Relaxed structures: Sb2STe2

The amount of Bi in strained Sb2STe2 was varied, by putting it in place of one Te atom (6-fold site) in cells of 35, 20 and 10 atoms. In each cell the atoms and the lattice normal to the strained plane relaxed.

Sb2STe2 (R3m), under +1.2% of biaxial strain in the (0001) plane, relaxed in rev-vdW-DF2 (VASP):
{"group": "R3m", "cell": {"a": 4.234, "c": 28.715}, "sites": [["S", "3a", 0, 0, 0.7854], ["Sb", "3a", 0, 0, 0.4069], ["Sb", "3a", 0, 0, 0.5983], ["Te", "3a", 0, 0, 0.0051], ["Te", "3a", 0, 0, 0.2043]]}

Sb2STe2 (R3m), under +1.2% of biaxial strain in the (0001) plane, relaxed in r2SCAN+rVV10 (VASP):
{"group": "R3m", "cell": {"a": 4.234, "c": 29.043}, "sites": [["S", "3a", 0, 0, 0.782], ["Sb", "3a", 0, 0, 0.4057], ["Sb", "3a", 0, 0, 0.6001], ["Te", "3a", 0, 0, 0.0048], ["Te", "3a", 0, 0, 0.2075]]}

Sb2STe2 (R3m), under +1.2% of biaxial strain in the (0001) plane, relaxed in LDA (CP2K):
{"group": "R3m", "cell": {"a": 4.234, "c": 27.602}, "sites": [["S", "3a", 0, 0, 0.7881], ["Sb", "3a", 0, 0, 0.4077], ["Sb", "3a", 0, 0, 0.5966], ["Te", "3a", 0, 0, 0.0058], ["Te", "3a", 0, 0, 0.2018]]}

Bi substituting for Te (6-fold site) in Sb2STe2 (R3m), under +1.2% of biaxial strain in the (0001) plane, 7.14% Bi, relaxed in rev-vdW-DF2 (VASP):
{"group": "R3", "cell": {"a": 11.202, "c": 28.811}, "sites": [["Bi", "3a", 0, 0, 0.5762], ["S", "3a", 0, 0, 0.3567], ["S", "9b", 0.0659, 0.2346, 0.0251], ["S", "9b", 0.1481, 0.7118, 0.3566], ["Sb", "3a", 0, 0, 0.171], ["Sb", "3a", 0, 0, 0.9798], ["Sb", "9b", 0.0466, 0.2293, 0.6443], ["Sb", "9b", 0.0481, 0.2387, 0.8373], ["Sb", "9b", 0.1399, 0.7135, 0.1686], ["Sb", "9b", 0.1424, 0.7178, 0.9784], ["Te", "3a", 0, 0, 0.7769], ["Te", "9b", 0.0449, 0.2382, 0.2427], ["Te", "9b", 0.0488, 0.2399, 0.4423], ["Te", "9b", 0.1404, 0.7149, 0.5756], ["Te", "9b", 0.1486, 0.7201, 0.7756]]}

Bi substituting for Te (6-fold site) in Sb2STe2 (R3m), under +1.2% of biaxial strain in the (0001) plane, 7.14% Bi, relaxed in r2SCAN+rVV10 (VASP):
{"group": "R3", "cell": {"a": 11.202, "c": 29.365}, "sites": [["Bi", "3a", 0, 0, 0.5764], ["S", "3a", 0, 0, 0.3515], ["S", "9b", 0.0755, 0.233, 0.0216], ["S", "9b", 0.1579, 0.7105, 0.3539], ["Sb", "3a", 0, 0, 0.1759], ["Sb", "3a", 0, 0, 0.9781], ["Sb", "9b", 0.0438, 0.2196, 0.6445], ["Sb", "9b", 0.0509, 0.2373, 0.8409], ["Sb", "9b", 0.137, 0.7103, 0.1678], ["Sb", "9b", 0.1499, 0.7273, 0.9757], ["Te", "3a", 0, 0, 0.7816], ["Te", "9b", 0.0433, 0.2385, 0.2423], ["Te", "9b", 0.05, 0.2426, 0.4452], ["Te", "9b", 0.1384, 0.7142, 0.5737], ["Te", "9b", 0.1503, 0.7219, 0.7799]]}

Bi substituting for Te (6-fold site) in Sb2STe2 (R3m), under +1.2% of biaxial strain in the (0001) plane, 7.14% Bi, relaxed in LDA (CP2K):
{"group": "R3", "cell": {"a": 11.202, "c": 27.436}, "sites": [["Bi", "3a", 0, 0, 0.7091], ["S", "3a", 0, 0, 0.925], ["S", "9b", 0.0458, 0.812, 0.5923], ["S", "9b", 0.159, 0.4323, 0.924], ["Sb", "3a", 0, 0, 0.1173], ["Sb", "3a", 0, 0, 0.3054], ["Sb", "9b", 0.0472, 0.8083, 0.7851], ["Sb", "9b", 0.0481, 0.8077, 0.973], ["Sb", "9b", 0.1419, 0.428, 0.1179], ["Sb", "9b", 0.1489, 0.4349, 0.3076], ["Te", "3a", 0, 0, 0.5123], ["Te", "9b", 0.0482, 0.8077, 0.3753], ["Te", "9b", 0.0518, 0.8139, 0.1801], ["Te", "9b", 0.1407, 0.4286, 0.7084], ["Te", "9b", 0.1428, 0.428, 0.5133]]}

Bi substituting for Te (6-fold site) in Sb2STe2 (R3m), under +1.2% of biaxial strain in the (0001) plane, 12.5% Bi, relaxed in rev-vdW-DF2 (VASP):
20
Lattice="-4.2338 -7.3332 -0.0503 -8.4677 0 -0.0503 -4.2877 2.4133 -9.5793" pbc="T T T"
Te -12.741 -4.899 -9.487
Bi -8.567 -4.93 -9.507
Te -10.641 -1.239 -9.477
Te -6.393 -1.228 -9.437
Sb -8.581 -2.596 -7.554
Sb -12.887 -2.536 -7.618
Sb -10.786 1.223 -7.554
Sb -6.444 1.184 -7.267
S -6.438 -3.702 -6.196
S -10.578 -3.751 -6.148
S -4.317 0.071 -6.098
S -8.292 0.117 -5.963
Te -12.681 -4.873 -3.79
Te -8.458 -4.868 -3.816
Te -10.57 -1.198 -3.814
Te -6.341 -1.189 -3.74
Sb -6.409 -6.076 -2.083
Sb -8.48 -2.489 -2.083
Sb -4.29 -2.461 -2.064
Sb -10.644 -6.13 -1.882

Bi substituting for Te (6-fold site) in Sb2STe2 (R3m), under +1.2% of biaxial strain in the (0001) plane, 12.5% Bi, relaxed in r2SCAN+rVV10 (VASP):
20
Lattice="-4.2338 -7.3332 -0.0459 -8.4676 0 -0.0459 -4.2813 2.417 -9.8169" pbc="T T T"
Te -12.724 -4.892 -9.76
Bi -8.566 -4.93 -9.753
Te -10.643 -1.24 -9.771
Te -6.378 -1.216 -9.714
Sb -13.063 -2.638 -7.937
Sb -8.659 -2.648 -7.802
Sb -10.87 1.181 -7.802
Sb -6.384 1.218 -7.39
S -6.461 -3.714 -6.534
S -10.453 -3.784 -6.378
S -4.283 0.196 -6.332
S -8.122 0.215 -6.096
Te -8.415 -4.843 -3.805
Te -10.566 -1.196 -3.788
Te -12.649 -4.861 -3.732
Te -6.314 -1.167 -3.687
Sb -6.426 -6.076 -2.114
Sb -8.488 -2.503 -2.114
Sb -4.348 -2.495 -2.028
Sb -10.646 -6.131 -1.796

Bi substituting for Te (6-fold site) in Sb2STe2 (R3m), under +1.2% of biaxial strain in the (0001) plane, 12.5% Bi, relaxed in LDA (CP2K):
20
Lattice="-4.2339 -7.3332 -0.0536 -8.4677 0 -0.0536 -4.2939 2.4097 -9.1389" pbc="T T T"
Bi -8.529 -4.909 -9.057
Te -12.776 -4.902 -9.033
Te -6.413 -1.257 -8.979
Te -10.657 -1.248 -9
Sb -8.548 -2.577 -7.17
Sb -12.818 -2.496 -7.223
Sb -10.753 1.243 -7.17
Sb -6.43 1.192 -7.001
S -10.618 -3.763 -5.804
S -6.48 -3.726 -5.805
S -4.348 0.042 -5.751
S -8.316 0.103 -5.71
Te -12.712 -4.882 -3.716
Te -8.474 -4.877 -3.68
Te -10.576 -1.202 -3.699
Te -6.363 -1.211 -3.662
Sb -6.394 -6.092 -1.988
Sb -8.486 -2.468 -1.988
Sb -4.274 -2.452 -2.026
Sb -10.645 -6.13 -1.916

Bi substituting for Te (6-fold site) in Sb2STe2 (R3m), under +1.2% of biaxial strain in the (0001) plane, 25% Bi, relaxed in rev-vdW-DF2 (VASP):
10
Lattice="2.1169 3.6666 0.0076 -4.2338 0 -0.0076 2.1497 -1.2033 19.1094" pbc="T T T"
Te -4.136 0.037 0.124
Sb 0.018 2.435 2.086
S -2.003 1.268 3.413
Te 0.04 0.003 5.784
Sb -0.067 2.386 7.588
Bi -2.081 1.223 9.682
Sb -0.209 -0.14 11.717
S 0.115 2.491 13.145
Te 2.22 1.262 15.356
Sb 0.065 0.018 17.093

Bi substituting for Te (6-fold site) in Sb2STe2 (R3m), under +1.2% of biaxial strain in the (0001) plane, 25% Bi, relaxed in r2SCAN+rVV10 (VASP):
10
Lattice="2.1169 3.6666 -0.0294 -4.2338 0 0.0294 1.9807 -1.3009 19.3024" pbc="T T T"
Te -4.072 0.073 0.128
Sb -0.017 2.415 2.062
S -1.9 1.328 3.365
Te -0.041 -0.044 5.972
Sb -0.26 2.274 7.762
Bi 2.027 1.151 9.742
Sb -0.359 -0.227 11.788
S 0.041 2.448 13.15
Te 2.102 1.194 15.583
Sb -0.084 -0.068 17.328

Bi substituting for Te (6-fold site) in Sb2STe2 (R3m), under +1.2% of biaxial strain in the (0001) plane, 25% Bi, relaxed in LDA (CP2K):
10
Lattice="2.117 3.6666 0.0345 -4.2339 0 -0.0345 2.2683 -1.1348 18.0973" pbc="T T T"
Te -4.137 0.036 0.136
Sb 0.017 2.434 2.035
S -2.025 1.256 3.373
Te 0.078 0.025 5.415
Sb -0.051 2.395 7.155
Bi 2.198 1.249 9.225
Sb -0.059 -0.054 11.019
S 0.212 2.547 12.514
Te 2.33 1.326 14.442
Sb 0.167 0.076 16.112
